Relaxed structures: In2Ga3P3As2

Biaxial strain was applied to In2Ga3P3As2 in the (100) plane. Positive strain is tensile. Indices refer to the conventional cell of the ordered crystal (Cm). The atoms and the rest of the lattice relaxed, so that the only stress is the imposed one.

In2Ga3P3As2 (Cm), -0.75% biaxial strain in the (100) plane, relaxed in PBE (VASP):
{"group": "Cm", "cell": {"a": 13.547, "b": 4.058, "c": 9.913, "beta": 118.81}, "sites": [["As", "2a", 0.29, 0.5, 0.9397], ["As", "2a", 0.4012, 0, 0.3358], ["Ga", "2a", 0.1042, 0.5, 0.4052], ["Ga", "2a", 0.1926, 0, 0.7894], ["Ga", "2a", 0.2975, 0.5, 0.1943], ["In", "2a", 0.0066, 0, 0.012], ["In", "2a", 0.3967, 0, 0.5998], ["P", "2a", 0.0064, 0, 0.7545], ["P", "2a", 0.114, 0.5, 0.1718], ["P", "2a", 0.1908, 0, 0.5475]]}

In2Ga3P3As2 (Cm), -1.5% biaxial strain in the (100) plane, relaxed in PBE (VASP):
{"group": "Cm", "cell": {"a": 13.551, "b": 4.027, "c": 9.838, "beta": 118.34}, "sites": [["As", "2a", 0.2903, 0.5, 0.9395], ["As", "2a", 0.4016, 0, 0.3356], ["Ga", "2a", 0.104, 0.5, 0.4053], ["Ga", "2a", 0.1923, 0, 0.7896], ["Ga", "2a", 0.2974, 0.5, 0.1945], ["In", "2a", 0.0062, 0, 0.0122], ["In", "2a", 0.3963, 0, 0.5998], ["P", "2a", 0.0066, 0, 0.7544], ["P", "2a", 0.1144, 0.5, 0.1718], ["P", "2a", 0.191, 0, 0.5474]]}

In2Ga3P3As2 (Cm), -2.25% biaxial strain in the (100) plane, relaxed in PBE (VASP):
{"group": "Cm", "cell": {"a": 13.557, "b": 3.996, "c": 9.763, "beta": 117.86}, "sites": [["As", "2a", 0.2906, 0.5, 0.9392], ["As", "2a", 0.402, 0, 0.3353], ["Ga", "2a", 0.1038, 0.5, 0.4055], ["Ga", "2a", 0.192, 0, 0.7898], ["Ga", "2a", 0.2973, 0.5, 0.1947], ["In", "2a", 0.0058, 0, 0.0124], ["In", "2a", 0.3958, 0, 0.5999], ["P", "2a", 0.0068, 0, 0.7542], ["P", "2a", 0.1147, 0.5, 0.1717], ["P", "2a", 0.1912, 0, 0.5473]]}

In2Ga3P3As2 (Cm), -2.25% biaxial strain in the (100) plane, other dimensions held, relaxed in PBE (VASP):
{"group": "Cm", "cell": {"a": 13.473, "b": 3.996, "c": 9.763, "beta": 118.71}, "sites": [["As", "2a", 0.2903, 0.5, 0.9394], ["As", "2a", 0.4019, 0, 0.3355], ["Ga", "2a", 0.1041, 0.5, 0.4055], ["Ga", "2a", 0.1922, 0, 0.7895], ["Ga", "2a", 0.2974, 0.5, 0.1943], ["In", "2a", 0.006, 0, 0.0123], ["In", "2a", 0.3958, 0, 0.5993], ["P", "2a", 0.0067, 0, 0.7545], ["P", "2a", 0.1148, 0.5, 0.1723], ["P", "2a", 0.1909, 0, 0.5474]]}
